HfCr4Zn3 (P4/mmm)

This crystal was modelled from TaMn4Al3 (P4/mmm) by replacing Mn by Cr, then replacing Ta by Hf, then replacing Al by Zn.

How was it computed?
We optimised the atoms and lattice with plane-wave PBEsol, keeping the symmetry. For comparison we relaxed it with the machine-learned potential PET-OMat-S and r2SCAN.

Computing times, on virtual CPUs of a shared AMD EPYC server
Method | k-points | One run
PBEsol | 13×13×3 | 83 s on 1 CPU
r2SCAN | 13×13×3 | 81 s on 1 CPU
PET-OMat-S | n/a | under 1 s on 1 CPU
PBEsol+DMFT (w2dynamics) | 12×12×4 | not given
One run is the wall time to compute the 8-atom cell from scratch, at fixed geometry with those k-points, plus any analysis of its bands, orbitals and charges, which differs between methods. DMFT's k-points and times are for primitive cells, which can have fewer atoms, and one run covers its bands and all the iterations of its loop.

The density of states is a broadened average over interpolated bands, and can be 20% or more from the value at the Fermi level itself. Bulk HfCr4Zn3 was computed with parallel spins. At its relaxed geometry under PBEsol, the lower of two antiparallel starts ends about 160 meV per magnetic atom lower, so the moment, gap and stability given are not the ground state's.

What does the calculation predict?
Formation energy (eV/atom): PBEsol gives 0.385, PET-OMat-S gives 0.285, r2SCAN gives 0.174
Spin moment per atom (μB): PBEsol gives 1.42, r2SCAN gives 1.64
Volume per atom (Å³): PBEsol gives 14.45, PET-OMat-S gives 15.23, r2SCAN gives 15.44
Bulk modulus (GPa): PBEsol gives 114, PET-OMat-S gives 98, r2SCAN gives 99
Density of states at E_F (states/eV per atom): PBEsol gives 0.91, r2SCAN gives 0.53

It has no band gap in PBEsol, and the states at the Fermi level are mainly Cr d. Dynamical mean-field theory (PBEsol+DMFT in w2dynamics; U = 4.5 eV and J = 0.7 eV on Cr d) describes the paramagnet at 600 K. Such results depend on U and J. The paramagnet is a bad metal, in which d electrons of Cr scatter too strongly to form quasiparticles, so it has no mass enhancement. It has unscreened d moments of up to 3.7 μB.

What is known of its stability?
At 0 K, PBEsol finds no imaginary vibration at the zone centre. In PBEsol it is unstable against its elements.

Where are the atoms?
The crystal is tetragonal, P4/mmm (No. 123), with a = 3.077 Å, c = 12.215 Å. Its sites are Zn 1b (0, 0, 1/2), 2g (0, 0, 0.2555); Cr 2h (1/2, 1/2, 0.1375), 2h (1/2, 1/2, 0.3775); Hf 1a (0, 0, 0).